Relaxed structures: Pt5Zn2Al

In Pt5Zn2Al, one Pt atom in 20 (next to 1 Al, 7 Pt and 4 Zn) was replaced by Pd, Ag or Au. All runs used one cell of 32 atoms, in which the atoms and the lattice relaxed.

Pt5Zn2Al (Pbam), relaxed in HSE06:
{"group": "Pbam", "cell": {"a": 5.418, "b": 10.609, "c": 4.041}, "sites": [["Al", "2c", 0, 0.5, 0], ["Pt", "2a", 0, 0, 0], ["Pt", "4g", 0.0762, 0.2638, 0], ["Pt", "4h", 0.1901, 0.6062, 0.5], ["Zn", "4h", 0.1751, 0.8603, 0.5]]}

Pd substituting for Pt (next to 1 Al, 7 Pt and 4 Zn) in Pt5Zn2Al (Pbam), 1 in 20, relaxed in r2SCAN:
32
Lattice="-5.4119 0.0056 -4.0286 5.4119 -0.0056 -4.0286 0.0111 -10.6322 0" pbc="T T T"
Pt 1.669 -9.494 -6.038
Zn -0.955 -9.15 -6.048
Zn 1.741 -6.802 -6.043
Pt -1.04 -6.451 -6.046
Pt 1.051 -4.182 -6.039
Zn -1.732 -3.84 -6.038
Zn 0.977 -1.478 -6.044
Pt -1.652 -1.136 -6.04
Al -2.705 -10.626 -4.029
Pt 0.009 -10.63 -4.029
Al 2.72 -10.634 -4.029
Pt 5.417 -10.627 -4.029
Pt -2.296 -8.122 -4.029
Pt 3.117 -8.123 -4.029
Pd -5 -7.82 -4.029
Pt 0.407 -7.823 -4.029
Pt -2.734 -5.331 -4.029
Al -0.003 -5.315 -4.029
Pt 2.71 -5.323 -4.029
Al 5.399 -5.312 -4.029
Pt -0.387 -2.803 -4.029
Pt 5.025 -2.806 -4.029
Pt -3.091 -2.512 -4.029
Pt 2.321 -2.514 -4.029
Pt 1.669 -9.494 -2.019
Zn -0.955 -9.15 -2.009
Zn 1.741 -6.802 -2.015
Pt -1.04 -6.451 -2.011
Pt 1.051 -4.182 -2.018
Zn -1.732 -3.84 -2.019
Zn 0.977 -1.478 -2.013
Pt -1.652 -1.136 -2.017

Pd substituting for Pt (next to 1 Al, 7 Pt and 4 Zn) in Pt5Zn2Al (Pbam), 1 in 20, relaxed in PBEsol:
32
Lattice="-5.3872 0.0076 -4.0053 5.3872 -0.0076 -4.0053 0.0149 -10.5988 0" pbc="T T T"
Pt 1.653 -9.454 -6.004
Zn -0.968 -9.126 -6.014
Zn 1.713 -6.775 -6.01
Pt -1.046 -6.441 -6.011
Pt 1.059 -4.159 -6.006
Zn -1.703 -3.833 -6.005
Zn 0.993 -1.467 -6.009
Pt -1.632 -1.143 -6.006
Al -2.687 -10.592 -4.005
Pt 0.013 -10.596 -4.005
Al 2.712 -10.601 -4.005
Pt 5.398 -10.598 -4.005
Pt -2.305 -8.079 -4.005
Pt 3.085 -8.083 -4.005
Pd -4.996 -7.81 -4.005
Pt 0.387 -7.815 -4.005
Pt -2.713 -5.308 -4.005
Al 0 -5.299 -4.005
Pt 2.697 -5.308 -4.005
Al 5.379 -5.302 -4.005
Pt -0.365 -2.779 -4.005
Pt 5.023 -2.785 -4.005
Pt -3.057 -2.518 -4.005
Pt 2.331 -2.523 -4.005
Pt 1.653 -9.454 -2.007
Zn -0.968 -9.126 -1.997
Zn 1.713 -6.775 -2
Pt -1.046 -6.441 -2
Pt 1.059 -4.159 -2.005
Zn -1.703 -3.833 -2.006
Zn 0.993 -1.467 -2.002
Pt -1.632 -1.143 -2.005

Pd substituting for Pt (next to 1 Al, 7 Pt and 4 Zn) in Pt5Zn2Al (Pbam), 1 in 20, relaxed in HSE06:
32
Lattice="-5.4168 0.0023 -4.0435 5.4168 -0.0023 -4.0435 0.0045 -10.5977 0" pbc="T T T"
Pt 1.692 -9.47 -6.058
Zn -0.931 -9.114 -6.071
Zn 1.769 -6.786 -6.065
Pt -1.021 -6.423 -6.065
Pt 1.022 -4.174 -6.062
Zn -1.767 -3.82 -6.061
Zn 0.946 -1.48 -6.065
Pt -1.681 -1.129 -6.062
Al -2.713 -10.592 -4.043
Pt 0.003 -10.596 -4.043
Pt 5.418 -10.593 -4.043
Pt -2.273 -8.098 -4.043
Pt 3.143 -8.096 -4.043
Pd -4.981 -7.794 -4.043
Pt 0.43 -7.796 -4.043
Pt -2.739 -5.311 -4.043
Al -0.003 -5.297 -4.043
Pt 2.71 -5.304 -4.043
Al 5.401 -5.294 -4.043
Pt -0.419 -2.795 -4.043
Pt 4.997 -2.796 -4.043
Pt -3.127 -2.503 -4.043
Pt 2.291 -2.505 -4.043
Al 2.715 -0.001 -4.043
Pt 1.692 -9.47 -2.029
Zn -0.931 -9.114 -2.016
Zn 1.769 -6.786 -2.022
Pt -1.021 -6.423 -2.022
Pt 1.022 -4.174 -2.024
Zn -1.767 -3.82 -2.026
Zn 0.946 -1.48 -2.022
Pt -1.681 -1.129 -2.025

Ag substituting for Pt (next to 1 Al, 7 Pt and 4 Zn) in Pt5Zn2Al (Pbam), 1 in 20, relaxed in r2SCAN:
32
Lattice="-5.4131 -0.0136 -4.0368 5.4131 0.0136 -4.0368 -0.0267 -10.6597 0" pbc="T T T"
Pt -1.028 -6.465 -6.068
Zn 0.97 -1.48 -6.057
Pt 1.626 -9.516 -6.035
Zn -1.021 -9.205 -6.03
Zn 1.761 -6.8 -6.015
Pt 1.041 -4.189 -6.043
Zn -1.742 -3.851 -6.042
Pt -1.665 -1.153 -6.045
Al -2.764 -10.661 -4.037
Pt 5.361 -10.637 -4.037
Pt -2.33 -8.134 -4.037
Pt 3.087 -8.142 -4.037
Ag -5.033 -7.904 -4.037
Pt 0.368 -7.847 -4.037
Pt -2.77 -5.359 -4.037
Al -0.015 -5.328 -4.037
Pt 2.724 -5.314 -4.037
Al 5.369 -5.236 -4.037
Pt -0.399 -2.811 -4.037
Pt 5.014 -2.769 -4.037
Pt -3.104 -2.536 -4.037
Pt 2.308 -2.517 -4.037
Pt -0.007 -0.01 -4.037
Al 2.705 -0.005 -4.037
Zn 1.761 -6.8 -2.059
Pt 1.626 -9.516 -2.039
Zn -1.021 -9.205 -2.043
Pt -1.028 -6.465 -2.006
Pt 1.041 -4.189 -2.03
Zn -1.742 -3.851 -2.031
Zn 0.97 -1.48 -2.017
Pt -1.665 -1.153 -2.028

Ag substituting for Pt (next to 1 Al, 7 Pt and 4 Zn) in Pt5Zn2Al (Pbam), 1 in 20, relaxed in PBEsol:
32
Lattice="-5.3896 -0.0066 -4.0131 5.3896 0.0066 -4.0131 -0.013 -10.6224 0" pbc="T T T"
Pt 1.622 -9.476 -6
Zn -1.02 -9.173 -5.998
Zn 1.734 -6.774 -5.988
Pt -1.036 -6.452 -6.029
Pt 1.053 -4.165 -6.011
Zn -1.71 -3.841 -6.01
Zn 0.988 -1.471 -6.02
Pt -1.642 -1.157 -6.011
Al -2.732 -10.62 -4.013
Pt 5.356 -10.61 -4.013
Pt -2.332 -8.086 -4.013
Pt 3.063 -8.1 -4.013
Ag -5.022 -7.879 -4.013
Pt 0.358 -7.837 -4.013
Pt -2.739 -5.327 -4.013
Al -0.007 -5.311 -4.013
Pt 2.711 -5.302 -4.013
Al 5.356 -5.239 -4.013
Pt -0.375 -2.787 -4.013
Pt 5.015 -2.758 -4.013
Pt -3.069 -2.534 -4.013
Pt 2.321 -2.526 -4.013
Pt -0.005 -0.009 -4.013
Al 2.695 -0.007 -4.013
Pt 1.622 -9.476 -2.026
Zn -1.02 -9.173 -2.028
Zn 1.734 -6.774 -2.038
Pt -1.036 -6.452 -1.997
Pt 1.053 -4.165 -2.016
Zn -1.71 -3.841 -2.016
Zn 0.988 -1.471 -2.006
Pt -1.642 -1.157 -2.015

Ag substituting for Pt (next to 1 Al, 7 Pt and 4 Zn) in Pt5Zn2Al (Pbam), 1 in 20, relaxed in HSE06:
32
Lattice="-5.4166 -0.0176 -4.0529 5.4166 0.0176 -4.0529 -0.0348 -10.6293 0" pbc="T T T"
Pt 1.64 -9.495 -6.057
Zn -1.004 -9.174 -6.052
Pt -1.014 -6.44 -6.09
Pt 1.018 -4.183 -6.067
Zn -1.772 -3.831 -6.066
Zn 0.944 -1.484 -6.079
Pt -1.688 -1.145 -6.068
Zn 1.787 -6.785 -6.037
Al -2.773 -10.633 -4.053
Pt 5.357 -10.607 -4.053
Pt -2.314 -8.115 -4.053
Pt 3.105 -8.122 -4.053
Ag -5.019 -7.886 -4.053
Pt 0.384 -7.821 -4.053
Pt -2.773 -5.34 -4.053
Al -0.017 -5.311 -4.053
Pt 2.725 -5.296 -4.053
Al 5.368 -5.213 -4.053
Pt -0.425 -2.804 -4.053
Pt 4.989 -2.76 -4.053
Pt -3.135 -2.526 -4.053
Pt 2.282 -2.507 -4.053
Pt -0.006 -0.009 -4.053
Al 2.708 -0.007 -4.053
Zn -1.004 -9.174 -2.053
Zn 1.787 -6.785 -2.069
Pt 1.64 -9.495 -2.049
Pt -1.014 -6.44 -2.015
Pt 1.018 -4.183 -2.038
Zn -1.772 -3.831 -2.04
Zn 0.944 -1.484 -2.026
Pt -1.688 -1.145 -2.038

Au substituting for Pt (next to 1 Al, 7 Pt and 4 Zn) in Pt5Zn2Al (Pbam), 1 in 20, relaxed in r2SCAN:
32
Lattice="-5.4184 -0.0134 -4.0307 5.4184 0.0134 -4.0307 -0.0264 -10.6761 0" pbc="T T T"
Pt 1.622 -9.537 -6.029
Zn -1.035 -9.221 -6.018
Zn 1.746 -6.806 -6.007
Pt -1.051 -6.472 -6.046
Pt 1.052 -4.196 -6.041
Zn -1.732 -3.852 -6.038
Zn 0.98 -1.485 -6.046
Pt -1.658 -1.154 -6.04
Pt -2.358 -8.141 -4.031
Pt 3.059 -8.147 -4.031
Au -5.067 -7.9 -4.031
Pt 0.345 -7.872 -4.031
Pt -2.738 -5.347 -4.031
Al -0.002 -5.338 -4.031
Pt 2.728 -5.316 -4.031
Al 5.391 -5.267 -4.031
Pt -0.385 -2.816 -4.031
Pt 5.032 -2.78 -4.031
Pt -3.096 -2.537 -4.031
Pt 2.322 -2.521 -4.031
Al -2.725 -0.006 -4.031
Pt -0.003 -0.014 -4.031
Al 2.71 -0.003 -4.031
Pt 5.405 0.011 -4.031
Zn 1.746 -6.806 -2.054
Pt 1.622 -9.537 -2.033
Zn -1.035 -9.221 -2.043
Pt -1.051 -6.472 -2.015
Pt 1.052 -4.196 -2.021
Zn -1.732 -3.852 -2.023
Zn 0.98 -1.485 -2.015
Pt -1.658 -1.154 -2.022

Au substituting for Pt (next to 1 Al, 7 Pt and 4 Zn) in Pt5Zn2Al (Pbam), 1 in 20, relaxed in PBEsol:
32
Lattice="-5.3946 -0.0086 -4.0097 5.3946 0.0086 -4.0097 -0.017 -10.635 0" pbc="T T T"
Pt 1.613 -9.491 -5.998
Zn -1.036 -9.187 -5.99
Zn 1.722 -6.776 -5.981
Pt -1.055 -6.457 -6.014
Pt 1.062 -4.169 -6.01
Zn -1.704 -3.843 -6.008
Zn 0.994 -1.474 -6.014
Pt -1.638 -1.159 -6.009
Al -2.728 -10.637 -4.01
Pt -2.355 -8.094 -4.01
Pt 3.037 -8.103 -4.01
Au -5.052 -7.876 -4.01
Pt 0.337 -7.855 -4.01
Pt -2.716 -5.321 -4.01
Al 0.002 -5.317 -4.01
Pt 2.716 -5.3 -4.01
Al 5.374 -5.258 -4.01
Pt -0.367 -2.792 -4.01
Pt 5.027 -2.765 -4.01
Pt -3.065 -2.536 -4.01
Pt 2.329 -2.526 -4.01
Pt -0.003 -0.013 -4.01
Al 2.699 -0.004 -4.01
Pt 5.383 0.004 -4.01
Pt 1.613 -9.491 -2.022
Zn -1.036 -9.187 -2.03
Zn 1.722 -6.776 -2.038
Pt -1.055 -6.457 -2.006
Pt 1.062 -4.169 -2.009
Zn -1.704 -3.843 -2.011
Zn 0.994 -1.474 -2.005
Pt -1.638 -1.159 -2.011

Au substituting for Pt (next to 1 Al, 7 Pt and 4 Zn) in Pt5Zn2Al (Pbam), 1 in 20, relaxed in HSE06:
32
Lattice="-5.4195 -0.0206 -4.0493 5.4195 0.0206 -4.0493 -0.0407 -10.639 0" pbc="T T T"
Pt 1.631 -9.506 -6.056
Pt -1.032 -6.445 -6.076
Pt 1.023 -4.186 -6.067
Zn -1.767 -3.833 -6.065
Zn 0.948 -1.487 -6.073
Pt -1.685 -1.146 -6.067
Zn -1.019 -9.184 -6.045
Zn 1.771 -6.787 -6.035
Pt -2.339 -8.118 -4.049
Pt 3.079 -8.12 -4.049
Au -5.05 -7.884 -4.049
Pt 0.363 -7.839 -4.049
Pt -2.744 -5.331 -4.049
Al -0.01 -5.317 -4.049
Pt 2.724 -5.294 -4.049
Al 5.386 -5.235 -4.049
Pt -0.418 -2.808 -4.049
Pt 4.998 -2.766 -4.049
Pt -3.131 -2.528 -4.049
Pt 2.288 -2.507 -4.049
Al -2.727 -0.01 -4.049
Pt -0.004 -0.012 -4.049
Al 2.708 -0.002 -4.049
Pt 5.406 0.016 -4.049
Zn -1.019 -9.184 -2.053
Zn 1.771 -6.787 -2.064
Pt 1.631 -9.506 -2.043
Pt -1.032 -6.445 -2.022
Pt 1.023 -4.186 -2.031
Zn -1.767 -3.833 -2.033
Zn 0.948 -1.487 -2.025
Pt -1.685 -1.146 -2.032
